Relaxed structures: W3MoSe4Te4

Biaxial strain was applied to W3MoSe4Te4 in the (100) plane. Positive strain is tensile. Indices refer to the conventional cell of the ordered crystal (Cm). The atoms and the rest of the lattice relaxed, so that the only stress is the imposed one.

W3MoSe4Te4 (Cm), -0.8% biaxial strain in the (100) plane, relaxed in PBE+D3(BJ) (GPAW):
{"group": "Cm", "cell": {"a": 27.316, "b": 3.354, "c": 5.805, "beta": 102.06}, "sites": [["Mo", "2a", 0.1218, 0, 0.7852], ["Se", "2a", 0.0594, 0, 0.3941], ["Se", "2a", 0.0607, 0.5, 0.895], ["Se", "2a", 0.1838, 0, 0.5158], ["Se", "2a", 0.4407, 0.5, 0.6065], ["Te", "2a", 0.1918, 0.5, 0.0234], ["Te", "2a", 0.3065, 0.5, 0.4772], ["Te", "2a", 0.3089, 0, 0.9744], ["Te", "2a", 0.448, 0, 0.1132], ["W", "2a", 0.1215, 0.5, 0.2916], ["W", "2a", 0.3782, 0.5, 0.218], ["W", "2a", 0.3786, 0, 0.7056]]}

W3MoSe4Te4 (Cm), +0.8% biaxial strain in the (100) plane, relaxed in PBE+D3(BJ) (GPAW):
{"group": "Cm", "cell": {"a": 27.152, "b": 3.408, "c": 5.898, "beta": 102.32}, "sites": [["Mo", "2a", 0.3782, 0.5, 0.2154], ["Se", "2a", 0.0595, 0, 0.3938], ["Se", "2a", 0.3164, 0.5, 0.4846], ["Se", "2a", 0.4389, 0, 0.1041], ["Se", "2a", 0.4404, 0.5, 0.6061], ["Te", "2a", 0.0525, 0.5, 0.8874], ["Te", "2a", 0.1906, 0.5, 0.0252], ["Te", "2a", 0.1932, 0, 0.5224], ["Te", "2a", 0.3086, 0, 0.9769], ["W", "2a", 0.1214, 0.5, 0.2953], ["W", "2a", 0.1219, 0, 0.7812], ["W", "2a", 0.3784, 0, 0.7078]]}

W3MoSe4Te4 (Cm), +1.6% biaxial strain in the (100) plane, relaxed in PBE+D3(BJ) (GPAW):
{"group": "Cm", "cell": {"a": 27.071, "b": 3.435, "c": 5.945, "beta": 102.43}, "sites": [["Mo", "2a", 0.3782, 0.5, 0.2157], ["Se", "2a", 0.0597, 0, 0.394], ["Se", "2a", 0.3165, 0.5, 0.485], ["Se", "2a", 0.4387, 0, 0.1035], ["Se", "2a", 0.4403, 0.5, 0.6061], ["Te", "2a", 0.0527, 0.5, 0.8878], ["Te", "2a", 0.1904, 0.5, 0.0248], ["Te", "2a", 0.1931, 0, 0.522], ["Te", "2a", 0.3087, 0, 0.9772], ["W", "2a", 0.1214, 0.5, 0.2957], ["W", "2a", 0.1219, 0, 0.7807], ["W", "2a", 0.3784, 0, 0.7075]]}

W3MoSe4Te4 (Cm), +1.6% biaxial strain in the (100) plane, other dimensions held, relaxed in PBE+D3(BJ) (GPAW):
{"group": "Cm", "cell": {"a": 27.252, "b": 3.435, "c": 5.945, "beta": 102.38}, "sites": [["Mo", "2a", 0.3782, 0.5, 0.2156], ["Se", "2a", 0.0602, 0, 0.3943], ["Se", "2a", 0.3168, 0.5, 0.4852], ["Se", "2a", 0.4383, 0, 0.1032], ["Se", "2a", 0.4399, 0.5, 0.606], ["Te", "2a", 0.0531, 0.5, 0.888], ["Te", "2a", 0.19, 0.5, 0.0245], ["Te", "2a", 0.1927, 0, 0.5219], ["Te", "2a", 0.3091, 0, 0.9773], ["W", "2a", 0.1215, 0.5, 0.2955], ["W", "2a", 0.1219, 0, 0.7809], ["W", "2a", 0.3784, 0, 0.7076]]}
